Relaxed structures: Si2N2O

Films of Si2N2O with (110) faces were cut to different thicknesses. Each has the bulk's composition, and bare surfaces. The in-plane lattice was held at the bulk's, and all atoms relaxed.

The (110) surface of Si2N2O (Cmc21), 4.7 Å film, relaxed in LDA (VASP):
10
Lattice="5.2243 0 0 0 4.8445 0 0 0 16.201" pbc="T T F"
N 4.046 1.846 6.563
Si 3.677 3.36 6.958
O 2.171 3.902 6.984
N 4.844 4.302 7.719
Si 4.667 1.159 7.937
Si 1.112 3.581 8.264
N 0.936 1.88 8.482
Si 2.103 0.938 9.243
O 3.609 1.48 9.217
N 1.734 4.268 9.638

The (110) surface of Si2N2O (Cmc21), 9.3 Å film, relaxed in LDA (VASP):
20
Lattice="5.2243 0 0 0 4.8445 0 0 0 20.8748" pbc="T T F"
N 4.079 1.845 6.549
Si 3.72 3.35 6.965
O 2.239 3.944 7.087
N 4.892 4.3 7.692
Si 4.659 1.147 7.945
Si 1.112 3.543 8.232
N 0.929 1.863 8.516
O 3.57 1.331 9.18
Si 2.024 1.112 9.633
N 1.621 4.281 9.697
N 1.825 1.858 11.177
Si 1.422 3.534 11.242
O 5.1 3.753 11.695
N 2.516 4.285 12.358
Si 2.333 1.12 12.643
Si 4.011 3.57 12.93
N 3.778 1.877 13.183
O 1.207 1.521 13.788
Si 4.95 0.928 13.91
N 4.591 4.268 14.326

The (110) surface of Si2N2O (Cmc21), 14.0 Å film, relaxed in LDA (VASP):
30
Lattice="5.2243 0 0 0 4.8445 0 0 0 25.5486" pbc="T T F"
N 4.084 1.843 6.549
Si 3.725 3.348 6.965
O 2.245 3.942 7.092
N 4.897 4.298 7.691
Si 4.664 1.145 7.944
Si 1.116 3.541 8.234
N 0.933 1.861 8.519
O 3.573 1.322 9.178
Si 2.027 1.113 9.638
N 1.616 4.281 9.701
N 1.841 1.862 11.179
Si 1.456 3.533 11.247
O 5.168 3.796 11.781
N 2.562 4.286 12.335
Si 2.327 1.114 12.656
Si 4.008 3.536 12.892
N 3.773 1.864 13.213
O 1.168 1.373 13.767
Si 4.88 1.111 14.302
N 4.494 4.284 14.37
N 4.72 1.859 15.847
Si 4.309 3.535 15.911
O 2.763 3.744 16.37
N 0.179 4.284 17.03
Si 5.22 1.118 17.315
Si 1.672 3.567 17.604
N 1.438 1.875 17.858
O 4.091 1.52 18.457
Si 2.611 0.926 18.584
N 2.252 4.265 19

The (110) surface of Si2N2O (Cmc21), 18.7 Å film, relaxed in LDA (VASP):
40
Lattice="5.2243 0 0 0 4.8445 0 0 0 30.2223" pbc="T T F"
N 4.09 1.841 6.551
Si 3.733 3.347 6.965
O 2.253 3.941 7.093
N 4.905 4.296 7.69
Si 4.671 1.143 7.946
Si 1.124 3.539 8.234
N 0.941 1.86 8.518
O 3.582 1.318 9.181
Si 2.034 1.111 9.638
N 1.621 4.281 9.702
N 1.847 1.861 11.178
Si 1.46 3.532 11.247
O 5.173 3.794 11.785
N 2.567 4.286 12.335
Si 2.331 1.113 12.656
Si 4.011 3.536 12.894
N 3.774 1.864 13.217
O 1.168 1.368 13.763
Si 4.881 1.113 14.307
N 4.489 4.286 14.373
N 4.736 1.864 15.849
Si 4.344 3.536 15.915
O 2.833 3.79 16.459
N 0.227 4.287 17.006
Si 5.214 1.113 17.328
Si 1.67 3.535 17.566
N 1.434 1.863 17.887
O 4.053 1.372 18.437
Si 2.541 1.11 18.975
N 2.154 4.284 19.044
N 2.38 1.858 20.52
Si 1.967 3.534 20.584
O 0.419 3.74 21.041
N 3.06 4.282 21.704
Si 2.877 1.117 21.988
Si 4.554 3.565 22.277
N 4.32 1.874 22.532
O 1.748 1.519 23.129
Si 0.268 0.925 23.257
N 5.135 4.263 23.672
